Orthorhombic Ta2SiGe from first principles

Ta2SiGe was modelled from Ti2SiGe (Pmc21; itself made from NiSi by substitution) by replacing Ti by Ta.

Structure relaxed by r2SCAN in the program VASP. Relaxed separately: PBEsol (VASP).

Computing times, on virtual CPUs of a shared Intel Xeon server
Method | k-points | One run
r2SCAN (VASP) | 11×6×6 | not given
r2SCAN (GPAW) | 11×6×6 | 3.8 min on 8 CPUs
PBEsol (VASP) | 11×6×6 | not given
r2SCAN+SOC (VASP) | 11×6×6 | not given
One run is the wall time to compute the 8-atom cell from scratch, at fixed geometry with those k-points, plus any analysis of its bands, orbitals and charges, which differs between methods.

The cell's proportions changed by 49% as it relaxed. The density of states is a broadened average over interpolated bands, and can be 20% or more from the value at the Fermi level itself.

The crystal is orthorhombic, Pmma (No. 51), with a = 7.795 Å, b = 2.927 Å, c = 5.767 Å. Its sites are Si 2e (1/4, 0, 0.314); Ta 2d (0, 1/2, 1/2), 2a (0, 0, 0); Ge 2f (3/4, 1/2, 0.187).

Property | Method and value
Formation energy (eV/atom) | r2SCAN gives −0.182, PBEsol gives −0.266
Volume per atom (Å³) | r2SCAN gives 16.45, PBEsol gives 16.07
Density of states at E_F (states/eV per atom) | r2SCAN gives 0.38, PBEsol gives 0.39

It has no band gap in r2SCAN, and the states at the Fermi level are mainly Ta d. The machine-learned potential MACE-MPA-0 has no result, as it relaxes the parent to another structure.